Relaxed structures: DyCuOSe

Biaxial strain was applied to DyCuOSe in the (100) plane. Positive strain is tensile. The atoms and the rest of the lattice relaxed, so that the only stress is the imposed one.

DyCuOSe (P4/nmm), spin-polarized, relaxed in PBEsol (VASP):
{"group": "P4/nmm", "origin": 2, "cell": {"a": 3.857, "c": 8.574}, "sites": [["Cu", "2a", 0.25, 0.75, 0], ["Dy", "2c", 0.25, 0.25, 0.6301], ["O", "2b", 0.25, 0.75, 0.5], ["Se", "2c", 0.25, 0.25, 0.1806]]}

DyCuOSe (P4/nmm), -0.75% biaxial strain in the (100) plane, spin-polarized, relaxed in PBEsol (VASP):
{"group": "Pmmn", "origin": 2, "cell": {"a": 3.828, "b": 3.863, "c": 8.51}, "sites": [["Cu", "2a", 0.25, 0.25, 0.9992], ["Dy", "2b", 0.25, 0.75, 0.3678], ["O", "2a", 0.25, 0.25, 0.4989], ["Se", "2b", 0.25, 0.75, 0.8181]]}

DyCuOSe (P4/nmm), -1.5% biaxial strain in the (100) plane, spin-polarized, relaxed in PBEsol (VASP):
{"group": "Pmmn", "origin": 2, "cell": {"a": 3.8, "b": 3.881, "c": 8.446}, "sites": [["Cu", "2a", 0.25, 0.25, 0.9978], ["Dy", "2b", 0.25, 0.75, 0.3669], ["O", "2a", 0.25, 0.25, 0.498], ["Se", "2b", 0.25, 0.75, 0.8174]]}

DyCuOSe (P4/nmm), -2.25% biaxial strain in the (100) plane, spin-polarized, relaxed in PBEsol (VASP):
{"group": "Pmmn", "origin": 2, "cell": {"a": 3.771, "b": 3.905, "c": 8.381}, "sites": [["Cu", "2a", 0.25, 0.25, 0.9963], ["Dy", "2b", 0.25, 0.75, 0.3661], ["O", "2a", 0.25, 0.25, 0.4975], ["Se", "2b", 0.25, 0.75, 0.8166]]}
